Relaxed structures: ScRh6C2Se2

Biaxial strain was applied to ScRh6C2Se2 in the (010) plane. Positive strain is tensile. Indices refer to the conventional cell of the ordered crystal (Pm). The atoms and the rest of the lattice relaxed, so that the only stress is the imposed one.

ScRh6C2Se2 (Pm), +1% biaxial strain in the (010) plane, relaxed in PBEsol (GPAW):
{"group": "Pm", "cell": {"a": 7.202, "b": 3.156, "c": 7.249, "beta": 110.07}, "sites": [["C", "1b", 0.2501, 0.5, 0.0443], ["C", "1b", 0.8341, 0.5, 0.7355], ["Rh", "1a", 0.0046, 0, 0.4082], ["Rh", "1a", 0.4152, 0, 0.0577], ["Rh", "1a", 0.7006, 0, 0.5844], ["Rh", "1b", 0.1105, 0.5, 0.7613], ["Rh", "1b", 0.2888, 0.5, 0.3209], ["Rh", "1b", 0.6438, 0.5, 0.8825], ["Sc", "1a", 0.9843, 0, 0.0216], ["Se", "1a", 0.3564, 0, 0.6107], ["Se", "1b", 0.745, 0.5, 0.2394]]}

ScRh6C2Se2 (Pm), +2% biaxial strain in the (010) plane, relaxed in PBEsol (GPAW):
{"group": "Pm", "cell": {"a": 7.274, "b": 3.117, "c": 7.321, "beta": 110.07}, "sites": [["C", "1b", 0.2496, 0.5, 0.0431], ["C", "1b", 0.8349, 0.5, 0.7379], ["Rh", "1a", 0.0044, 0, 0.4083], ["Rh", "1a", 0.4156, 0, 0.057], ["Rh", "1a", 0.7016, 0, 0.586], ["Rh", "1b", 0.1086, 0.5, 0.7624], ["Rh", "1b", 0.2867, 0.5, 0.3181], ["Rh", "1b", 0.6465, 0.5, 0.8846], ["Sc", "1a", 0.9852, 0, 0.0232], ["Se", "1a", 0.3558, 0, 0.6073], ["Se", "1b", 0.7445, 0.5, 0.2389]]}

ScRh6C2Se2 (Pm), +3% biaxial strain in the (010) plane, relaxed in PBEsol (GPAW):
{"group": "Pm", "cell": {"a": 7.345, "b": 3.084, "c": 7.393, "beta": 110.07}, "sites": [["C", "1b", 0.249, 0.5, 0.0416], ["C", "1b", 0.8356, 0.5, 0.7407], ["Rh", "1a", 0.0044, 0, 0.4086], ["Rh", "1a", 0.4157, 0, 0.0559], ["Rh", "1a", 0.7034, 0, 0.5883], ["Rh", "1b", 0.1066, 0.5, 0.7634], ["Rh", "1b", 0.284, 0.5, 0.3147], ["Rh", "1b", 0.6491, 0.5, 0.8869], ["Sc", "1a", 0.986, 0, 0.0247], ["Se", "1a", 0.3554, 0, 0.6035], ["Se", "1b", 0.7442, 0.5, 0.2383]]}

ScRh6C2Se2 (Pm), +3% biaxial strain in the (010) plane, other dimensions held, relaxed in PBEsol (GPAW):
{"group": "Pm", "cell": {"a": 7.345, "b": 3.199, "c": 7.393, "beta": 110.07}, "sites": [["C", "1b", 0.2499, 0.5, 0.0387], ["C", "1b", 0.8337, 0.5, 0.7471], ["Rh", "1a", 0.0053, 0, 0.4045], ["Rh", "1a", 0.4094, 0, 0.0541], ["Rh", "1a", 0.7102, 0, 0.6], ["Rh", "1b", 0.1018, 0.5, 0.7618], ["Rh", "1b", 0.2837, 0.5, 0.3117], ["Rh", "1b", 0.6467, 0.5, 0.8895], ["Sc", "1a", 0.9855, 0, 0.0232], ["Se", "1a", 0.3573, 0, 0.5962], ["Se", "1b", 0.7499, 0.5, 0.24]]}
